Magnetic moments of Ag2CdFeF7 (Imma)

The starting structure is that of Na2MgAlF7 (Imma), with Al replaced by Fe, Na replaced by Ag, and Mg replaced by Cd.

Method
VASP relaxed the atoms and the lattice in PBE+U, with PBE PAW potentials (F, Fe_pv, Ag, Cd), a 520 eV cutoff, Gaussian smearing of 0.05 eV, U = 5.3 eV on Fe d and 4×4×4 k-points along the computed cell's own vectors. r2SCAN was run once at that geometry, with no U, from the same starting spins. The spins are collinear and spin–orbit coupling is left out, so no moment has an orbital part. An atom's moment is the part within a sphere round it, so the atoms' moments needn't add up to the cell's. In a test, such moments on V to Ni lay typically 0.2 to 0.4 μB from measured ordered moments. In a test, a search of spin orders like the one below ended with antiparallel spins for three in four known antiferromagnets, and with parallel ones for seven in eight ferromagnets.

Computing times, on virtual CPUs of a shared server
Method | k-points | Work | Runs | Total CPU time
PBE+U (VASP) | 4×4×4 | 1 cell of 22 atoms, relaxed | 4 | 2.7 h
r2SCAN (VASP) | 4×4×4 | 1 cell of 22 atoms, fixed geometry | 1 | 2.6 h
A total includes any relaxation, mostly from another method's geometry, and further runs for band edges, spin states, other properties or references, whose cells and meshes can differ.

A machine-learned potential finds that the relaxed structure, once disturbed, distorts and gains about 7 meV per atom or more. The PBE+U formation energy is against the pure elements, each relaxed by the same method but with no U on Fe. It includes the fitted corrections of Wang et al. (2021) that the Materials Project uses: −0.462 eV for each F and −2.256 eV for each Fe. In a test on known compounds, such values lay typically 0.05 eV per atom from measured enthalpies, and over 0.18 in one case of ten. It doesn't show whether the crystal is stable against other compounds.

Results
Net spin moment of the 22-atom cell: PBE+U gives 0.00 μB, r2SCAN gives 0.00 μB
Formation energy: PBE+U gives −2.077 eV/atom
Volume: PBE+U gives 15.46 Å³ per atom

In PBE+U the state given has antiparallel spins that cancel, and a gap at the computed k-points. Its spins started with sizes of 5 μB on Fe. The crystal was first relaxed from a start with parallel spins, and one other pattern of signs was then tried at that geometry. That lay 2 meV per atom of Fe below the first state, so it was relaxed in its turn and is the one given. The first had parallel spins, with a net moment of 10.00 μB for this cell. So small a difference leaves the true order open. The relaxation kept the symmetry of the atoms and their starting spins. Any distortions of under 0.02 Å were then averaged out.

Structure
The crystal is orthorhombic (Imma). Its 22-atom cell in extended XYZ format, in Å:
22
Lattice="-3.9032 5.5075 3.9555 3.9032 -5.5075 3.9555 3.9032 5.5075 -3.9555" pbc="T T T"
F 0 2.754 0.929
F 3.903 2.754 3.027
F 3.903 -0.847 1.818
F 0 6.355 2.138
F 0 0.847 5.773
F 3.903 4.66 -1.818
F 1.424 4.244 3.568
F 5.327 1.263 0.387
F 1.424 1.263 3.568
F 1.424 -1.263 4.342
F 2.479 4.244 0.387
F 2.479 6.771 -0.387
F 2.479 1.263 0.387
F -1.424 4.244 3.568
Fe 3.903 0 0
Fe 0 0 3.955
Ag 1.952 2.754 -1.978
Ag 1.952 -2.754 1.978
Ag 0 5.507 0
Ag 0 0 0
Cd 1.952 2.754 1.978
Cd -1.952 2.754 1.978

Spin moments in μB, in the same order of atoms:
PBE+U: 0.00 0.00 0.07 0.07 −0.07 −0.07 0.07 0.07 −0.07 −0.07 −0.07 −0.07 0.07 0.07 4.42 −4.42 0.00 0.00 0.01 −0.01 0.00 0.00
r2SCAN: 0.00 0.00 0.09 0.09 −0.09 −0.09 0.09 0.09 −0.09 −0.09 −0.09 −0.09 0.09 0.09 4.27 −4.27 0.00 0.00 0.01 −0.01 0.00 0.00